Relaxed structures: Mg2GaAl3O8

In Mg2GaAl3O8, one Al atom in 6 was replaced by Co or Ge. All runs used one cell of 28 atoms, in which the atoms and the lattice relaxed.

Mg2GaAl3O8 (R-3m), relaxed in r2SCAN+rVV10:
{"group": "R-3m", "cell": {"a": 5.731, "c": 14.197}, "sites": [["Al", "9d", 0, 0.5, 0.5], ["Ga", "3a", 0, 0, 0], ["Mg", "6c", 0, 0, 0.3747], ["O", "6c", 0, 0, 0.2368], ["O", "18h", 0.0311, 0.5156, 0.7575]]}

Co substituting for Al in Mg2GaAl3O8 (R-3m), 1 in 6, relaxed in r2SCAN:
{"group": "C2/m", "cell": {"a": 9.957, "b": 5.735, "c": 10.037, "beta": 109.21}, "sites": [["Al", "2a", 0, 0, 0], ["Al", "4e", 0.25, 0.25, 0], ["Al", "4f", 0.25, 0.25, 0.5], ["Co", "2d", 0, 0.5, 0.5], ["Ga", "4i", 0.2499, 0, 0.2501], ["Mg", "4i", 0.061, 0, 0.6873], ["Mg", "4i", 0.0613, 0.5, 0.1875], ["O", "4i", 0.1315, 0, 0.8946], ["O", "4i", 0.1334, 0.5, 0.395], ["O", "4i", 0.1443, 0, 0.3864], ["O", "4i", 0.1449, 0.5, 0.8866], ["O", "8j", 0.1289, 0.2268, 0.1138], ["O", "8j", 0.1308, 0.2728, 0.6146]]}

Co substituting for Al in Mg2GaAl3O8 (R-3m), 1 in 6, relaxed in PBEsol:
{"group": "C2/m", "cell": {"a": 9.975, "b": 5.746, "c": 10.058, "beta": 109.15}, "sites": [["Al", "2a", 0, 0, 0], ["Al", "4e", 0.25, 0.25, 0], ["Al", "4f", 0.25, 0.25, 0.5], ["Co", "2d", 0, 0.5, 0.5], ["Ga", "4i", 0.25, 0, 0.2501], ["Mg", "4i", 0.0609, 0, 0.6872], ["Mg", "4i", 0.0611, 0.5, 0.1879], ["O", "4i", 0.1314, 0, 0.8944], ["O", "4i", 0.1331, 0.5, 0.3953], ["O", "4i", 0.1442, 0, 0.3866], ["O", "4i", 0.1449, 0.5, 0.8869], ["O", "8j", 0.1289, 0.2271, 0.1139], ["O", "8j", 0.1301, 0.2737, 0.6141]]}

Co substituting for Al in Mg2GaAl3O8 (R-3m), 1 in 6, relaxed in r2SCAN+rVV10:
{"group": "C2/m", "cell": {"a": 9.937, "b": 5.724, "c": 10.019, "beta": 109.2}, "sites": [["Al", "2a", 0, 0, 0], ["Al", "4e", 0.25, 0.25, 0], ["Al", "4f", 0.25, 0.25, 0.5], ["Co", "2d", 0, 0.5, 0.5], ["Ga", "4i", 0.25, 0, 0.2501], ["Mg", "4i", 0.0611, 0, 0.6875], ["Mg", "4i", 0.0614, 0.5, 0.1877], ["O", "4i", 0.1314, 0, 0.8946], ["O", "4i", 0.1333, 0.5, 0.3949], ["O", "4i", 0.1442, 0, 0.3864], ["O", "4i", 0.1448, 0.5, 0.8865], ["O", "8j", 0.1289, 0.227, 0.1138], ["O", "8j", 0.1307, 0.2726, 0.6147]]}

Ge substituting for Al in Mg2GaAl3O8 (R-3m), 1 in 6, spin-polarized, relaxed in r2SCAN:
{"group": "C2/m", "cell": {"a": 10.118, "b": 5.772, "c": 10.104, "beta": 109.2}, "sites": [["Al", "2a", 0, 0, 0], ["Al", "4e", 0.25, 0.25, 0], ["Al", "4f", 0.25, 0.25, 0.5], ["Ga", "4i", 0.2438, 0, 0.2473], ["Ge", "2d", 0, 0.5, 0.5], ["Mg", "4i", 0.0611, 0.5, 0.1849], ["Mg", "4i", 0.0647, 0, 0.6906], ["O", "4i", 0.1329, 0, 0.8961], ["O", "4i", 0.1391, 0.5, 0.3924], ["O", "4i", 0.1414, 0, 0.3866], ["O", "4i", 0.1461, 0.5, 0.8854], ["O", "8j", 0.127, 0.226, 0.1114], ["O", "8j", 0.1414, 0.2657, 0.6214]]}

Ge substituting for Al in Mg2GaAl3O8 (R-3m), 1 in 6, spin-polarized, relaxed in PBEsol:
{"group": "C2/m", "cell": {"a": 10.137, "b": 5.788, "c": 10.132, "beta": 109.21}, "sites": [["Al", "2a", 0, 0, 0], ["Al", "4e", 0.25, 0.25, 0], ["Al", "4f", 0.25, 0.25, 0.5], ["Ga", "4i", 0.2439, 0, 0.2473], ["Ge", "2d", 0, 0.5, 0.5], ["Mg", "4i", 0.0612, 0.5, 0.1849], ["Mg", "4i", 0.0646, 0, 0.6907], ["O", "4i", 0.1328, 0, 0.896], ["O", "4i", 0.1389, 0.5, 0.3923], ["O", "4i", 0.1414, 0, 0.3868], ["O", "4i", 0.1459, 0.5, 0.8854], ["O", "8j", 0.127, 0.2262, 0.1113], ["O", "8j", 0.141, 0.2658, 0.6211]]}

Ge substituting for Al in Mg2GaAl3O8 (R-3m), 1 in 6, spin-polarized, relaxed in r2SCAN+rVV10:
{"group": "C2/m", "cell": {"a": 10.098, "b": 5.761, "c": 10.085, "beta": 109.21}, "sites": [["Al", "2a", 0, 0, 0], ["Al", "4e", 0.25, 0.25, 0], ["Al", "4f", 0.25, 0.25, 0.5], ["Ga", "4i", 0.2439, 0, 0.2473], ["Ge", "2d", 0, 0.5, 0.5], ["Mg", "4i", 0.061, 0.5, 0.1849], ["Mg", "4i", 0.0646, 0, 0.6906], ["O", "4i", 0.1328, 0, 0.896], ["O", "4i", 0.139, 0.5, 0.3923], ["O", "4i", 0.1413, 0, 0.3866], ["O", "4i", 0.1459, 0.5, 0.8853], ["O", "8j", 0.1269, 0.2262, 0.1114], ["O", "8j", 0.1413, 0.2655, 0.6214]]}
